Ti2Ni2AlSb (R3m)

The starting structure is that of HfNiSn (F-43m), with Sn replaced by equal parts of Al and Sb and Hf replaced by Ti in one ordered arrangement.

VASP relaxed the cell in PBEsol, with PBE PAW potentials (Al, Ti_sv, Ni, Sb), a 450 eV cutoff, Gaussian smearing of 0.02 eV. A copy was also relaxed with the machine-learned potential PET-OMat-S.

Computing times, on virtual CPUs of a shared server
Method | k-points | One run
PBEsol (VASP) | 7×7×7 | 3.1 min on 1 CPU
PET-OMat-S | n/a | under 1 s on 1 CPU
One run is the wall time to compute the 6-atom cell from scratch, at fixed geometry with those k-points, plus any analysis of its bands, orbitals and charges, which differs between methods.

The properties listed below are for a state with no moment on Ni.

The crystal is trigonal (R3m). Its primitive cell in POSCAR format:
Ti2Ni2AlSb
1.0
2.0333 -3.5217 0
-2.0333 -3.5217 0
0 2.3478 -6.6847
Al Ti Ni Sb
1 2 2 1
Direct
0.7501 0.7501 0.2502
0.0052 0.0052 0.0156
0.495 0.495 0.4851
0.6274 0.6274 0.8823
0.1228 0.1228 0.3685
0.2494 0.2494 0.7483

Property | Method and value
Band gap (eV) | PBEsol gives 0.49
Formation energy (eV/atom) | PBEsol gives −0.600, PET-OMat-S gives −0.572
Volume per atom (Å³) | PBEsol gives 15.96, PET-OMat-S gives 16.54
Bulk modulus (GPa) | PET-OMat-S gives 117
Harmonic-mean electron mass (m_e) | PBEsol gives 0.836
Harmonic-mean hole mass (m_e) | PBEsol gives 0.82

In PBEsol the gap is direct; the conduction edge is mainly Ni d and Ti d.

At 0 K, PET-OMat-S finds no imaginary vibration in a supercell of 24 atoms.